Relaxed structures: MoAsI

In MoAsI, every As atom was replaced by P, Sb or Bi. Each began in the structure of MoAsI, and the atoms and the lattice relaxed within its symmetry.

MoAsI (P-6m2), unstable to distortion according to a learned potential, relaxed in rev-vdW-DF2 (VASP):
{"group": "P-6m2", "cell": {"a": 3.41, "c": 12.877}, "sites": [["As", "2h", "1/3", "2/3", 0.3729], ["I", "2g", 0, 0, 0.1549], ["Mo", "1b", 0, 0, 0.5], ["Mo", "1c", "1/3", "2/3", 0]]}

MoSbI (P-6m2), held on the lattice of MoAsI, relaxed in rev-vdW-DF2 (VASP):
{"group": "P-6m2", "cell": {"a": 3.41, "c": 12.877}, "sites": [["I", "2g", 0, 0, 0.149], ["Mo", "1b", 0, 0, 0.5], ["Mo", "1c", "1/3", "2/3", 0], ["Sb", "2h", "1/3", "2/3", 0.3566]]}
